Relaxed structures: SnGe2Se3

Biaxial strain was applied to SnGe2Se3 in the (0001) plane. Positive strain is tensile. Indices refer to the conventional cell of the ordered crystal (P-3m1). On the cubic axes of the simpler crystal in which Ge and Sn aren't told apart, (0001) is of the type {111}. The atoms and the rest of the lattice relaxed, so that the only stress is the imposed one.

SnGe2Se3 (P-3m1), -0.5% biaxial strain in the (0001) plane, relaxed in PBE (VASP):
{"group": "P-3m1", "cell": {"a": 4.073, "c": 10.107}, "sites": [["Ge", "2d", "1/3", "2/3", 0.6585], ["Se", "1b", 0, 0, 0.5], ["Se", "2d", "1/3", "2/3", 0.183], ["Sn", "1a", 0, 0, 0]]}

SnGe2Se3 (P-3m1), +0.5% biaxial strain in the (0001) plane, relaxed in PBE (VASP):
{"group": "P-3m1", "cell": {"a": 4.114, "c": 10.021}, "sites": [["Ge", "2d", "1/3", "2/3", 0.6586], ["Se", "1b", 0, 0, 0.5], ["Se", "2d", "1/3", "2/3", 0.1827], ["Sn", "1a", 0, 0, 0]]}

SnGe2Se3 (P-3m1), +1% biaxial strain in the (0001) plane, relaxed in PBE (VASP):
{"group": "P-3m1", "cell": {"a": 4.135, "c": 9.979}, "sites": [["Ge", "2d", "1/3", "2/3", 0.6586], ["Se", "1b", 0, 0, 0.5], ["Se", "2d", "1/3", "2/3", 0.1826], ["Sn", "1a", 0, 0, 0]]}

SnGe2Se3 (P-3m1), +1% biaxial strain in the (0001) plane, other dimensions held, relaxed in PBE (VASP):
{"group": "P-3m1", "cell": {"a": 4.135, "c": 10.064}, "sites": [["Ge", "2d", "1/3", "2/3", 0.6586], ["Se", "1b", 0, 0, 0.5], ["Se", "2d", "1/3", "2/3", 0.1826], ["Sn", "1a", 0, 0, 0]]}
